Relaxed structures: Pt8Ge3Si5

A uniaxial stress strained Pt8Ge3Si5 along [100]. Positive strain is tensile. Indices refer to the conventional cell of the ordered crystal (Pm). The atoms and the rest of the lattice relaxed, so that the only stress is the imposed one.

Pt8Ge3Si5 (Pm), relaxed in r2SCAN:
{"group": "Pm", "cell": {"a": 5.665, "b": 7.3, "c": 6.037, "beta": 90.22}, "sites": [["Ge", "1a", 0.8172, 0, 0.4135], ["Ge", "2c", 0.1832, 0.2496, 0.5869], ["Pt", "1a", 0.0019, 0, 0.8238], ["Pt", "1a", 0.5079, 0, 0.7069], ["Pt", "1b", 0.5112, 0.5, 0.6962], ["Pt", "1b", 0.998, 0.5, 0.8118], ["Pt", "2c", 0.4948, 0.2546, 0.2928], ["Pt", "2c", 0.9941, 0.2583, 0.1887], ["Si", "1a", 0.3195, 0, 0.0845], ["Si", "1b", 0.3156, 0.5, 0.078], ["Si", "1b", 0.8177, 0.5, 0.4151], ["Si", "2c", 0.6834, 0.2505, 0.9167]]}

Pt8Ge3Si5 (Pm), -1% uniaxial strain along [100], relaxed in r2SCAN:
{"group": "Pm", "cell": {"a": 5.607, "b": 7.326, "c": 6.057, "beta": 90.16}, "sites": [["Ge", "1a", 0.817, 0, 0.413], ["Ge", "2c", 0.1825, 0.2496, 0.5871], ["Pt", "1a", 0.0017, 0, 0.8238], ["Pt", "1a", 0.5071, 0, 0.7074], ["Pt", "1b", 0.5105, 0.5, 0.6963], ["Pt", "1b", 0.9984, 0.5, 0.812], ["Pt", "2c", 0.4954, 0.2548, 0.293], ["Pt", "2c", 0.9949, 0.2581, 0.1883], ["Si", "1a", 0.3196, 0, 0.0855], ["Si", "1b", 0.3161, 0.5, 0.0788], ["Si", "1b", 0.8175, 0.5, 0.4143], ["Si", "2c", 0.6832, 0.2506, 0.9161]]}

Pt8Ge3Si5 (Pm), -1% uniaxial strain along [100], relaxed in PBE:
{"group": "Pm", "cell": {"a": 5.65, "b": 7.389, "c": 6.099, "beta": 90.2}, "sites": [["Ge", "1a", 0.8171, 0, 0.4117], ["Ge", "2c", 0.1825, 0.2492, 0.588], ["Pt", "1a", 0.0009, 0, 0.8259], ["Pt", "1a", 0.507, 0, 0.7079], ["Pt", "1b", 0.51, 0.5, 0.6962], ["Pt", "1b", 0.9971, 0.5, 0.812], ["Pt", "2c", 0.4962, 0.2554, 0.2927], ["Pt", "2c", 0.9957, 0.2592, 0.1876], ["Si", "1a", 0.3195, 0, 0.0871], ["Si", "1b", 0.3157, 0.5, 0.0788], ["Si", "1b", 0.8168, 0.5, 0.4134], ["Si", "2c", 0.6835, 0.2505, 0.9152]]}

Pt8Ge3Si5 (Pm), +1% uniaxial strain along [100], relaxed in r2SCAN:
{"group": "Pm", "cell": {"a": 5.72, "b": 7.274, "c": 6.017, "beta": 90.29}, "sites": [["Ge", "1a", 0.8175, 0, 0.414], ["Ge", "2c", 0.1837, 0.2497, 0.5867], ["Pt", "1a", 0.0021, 0, 0.8239], ["Pt", "1a", 0.5088, 0, 0.7063], ["Pt", "1b", 0.5122, 0.5, 0.696], ["Pt", "1b", 0.9977, 0.5, 0.8118], ["Pt", "2c", 0.494, 0.2545, 0.2926], ["Pt", "2c", 0.9933, 0.2584, 0.1891], ["Si", "1a", 0.3195, 0, 0.0834], ["Si", "1b", 0.3154, 0.5, 0.0772], ["Si", "1b", 0.8181, 0.5, 0.4159], ["Si", "2c", 0.6833, 0.2504, 0.9173]]}

Pt8Ge3Si5 (Pm), +1% uniaxial strain along [100], relaxed in PBE:
{"group": "Pm", "cell": {"a": 5.764, "b": 7.333, "c": 6.061, "beta": 90.33}, "sites": [["Ge", "1a", 0.8175, 0, 0.4129], ["Ge", "2c", 0.1839, 0.2493, 0.5875], ["Pt", "1a", 0.001, 0, 0.8258], ["Pt", "1a", 0.5085, 0, 0.7069], ["Pt", "1b", 0.5116, 0.5, 0.6961], ["Pt", "1b", 0.9961, 0.5, 0.8116], ["Pt", "2c", 0.495, 0.2551, 0.2922], ["Pt", "2c", 0.9944, 0.2595, 0.1886], ["Si", "1a", 0.3192, 0, 0.0848], ["Si", "1b", 0.3148, 0.5, 0.0771], ["Si", "1b", 0.8172, 0.5, 0.4151], ["Si", "2c", 0.6838, 0.2504, 0.9166]]}

Pt8Ge3Si5 (Pm), +2% uniaxial strain along [100], relaxed in r2SCAN:
{"group": "Pm", "cell": {"a": 5.777, "b": 7.243, "c": 5.999, "beta": 90.39}, "sites": [["Ge", "1a", 0.818, 0, 0.4148], ["Ge", "2c", 0.184, 0.2497, 0.5864], ["Pt", "1a", 0.0024, 0, 0.824], ["Pt", "1a", 0.5102, 0, 0.7057], ["Pt", "1b", 0.5135, 0.5, 0.6958], ["Pt", "1b", 0.9974, 0.5, 0.8117], ["Pt", "2c", 0.4929, 0.2544, 0.2925], ["Pt", "2c", 0.9923, 0.2586, 0.1895], ["Si", "1a", 0.3198, 0, 0.082], ["Si", "1b", 0.3153, 0.5, 0.0761], ["Si", "1b", 0.8186, 0.5, 0.4169], ["Si", "2c", 0.6831, 0.2503, 0.9181]]}

Pt8Ge3Si5 (Pm), +2% uniaxial strain along [100], relaxed in PBE:
{"group": "Pm", "cell": {"a": 5.821, "b": 7.299, "c": 6.044, "beta": 90.42}, "sites": [["Ge", "1a", 0.8178, 0, 0.4137], ["Ge", "2c", 0.1845, 0.2494, 0.5871], ["Pt", "1a", 0.001, 0, 0.8258], ["Pt", "1a", 0.5096, 0, 0.7064], ["Pt", "1b", 0.5127, 0.5, 0.696], ["Pt", "1b", 0.9955, 0.5, 0.8115], ["Pt", "2c", 0.4941, 0.255, 0.2919], ["Pt", "2c", 0.9936, 0.2597, 0.189], ["Si", "1a", 0.3192, 0, 0.0834], ["Si", "1b", 0.3144, 0.5, 0.0759], ["Si", "1b", 0.8175, 0.5, 0.4162], ["Si", "2c", 0.6838, 0.2503, 0.9175]]}

Pt8Ge3Si5 (Pm), +2% uniaxial strain along [100], other dimensions held, relaxed in r2SCAN:
{"group": "Pm", "cell": {"a": 5.777, "b": 7.302, "c": 6.037, "beta": 90.22}, "sites": [["Ge", "1a", 0.8172, 0, 0.4142], ["Ge", "2c", 0.1846, 0.2497, 0.5869], ["Pt", "1a", 0.0043, 0, 0.8242], ["Pt", "1a", 0.5117, 0, 0.7075], ["Pt", "1b", 0.5151, 0.5, 0.6964], ["Pt", "1b", 0.9994, 0.5, 0.8119], ["Pt", "2c", 0.4912, 0.2545, 0.291], ["Pt", "2c", 0.9904, 0.2588, 0.1899], ["Si", "1a", 0.3194, 0, 0.0825], ["Si", "1b", 0.3143, 0.5, 0.0768], ["Si", "1b", 0.818, 0.5, 0.4163], ["Si", "2c", 0.6841, 0.2505, 0.9175]]}

Pt8Ge3Si5 (Pm), +2% uniaxial strain along [100], other dimensions held, relaxed in PBE:
{"group": "Pm", "cell": {"a": 5.821, "b": 7.361, "c": 6.079, "beta": 90.27}, "sites": [["Ge", "1a", 0.8171, 0, 0.413], ["Ge", "2c", 0.1848, 0.2494, 0.5877], ["Pt", "1a", 0.0031, 0, 0.8261], ["Pt", "1a", 0.5113, 0, 0.7081], ["Pt", "1b", 0.5144, 0.5, 0.6964], ["Pt", "1b", 0.9977, 0.5, 0.8117], ["Pt", "2c", 0.4922, 0.2551, 0.2905], ["Pt", "2c", 0.9916, 0.2599, 0.1893], ["Si", "1a", 0.3192, 0, 0.084], ["Si", "1b", 0.3135, 0.5, 0.0767], ["Si", "1b", 0.817, 0.5, 0.4154], ["Si", "2c", 0.6847, 0.2505, 0.9168]]}
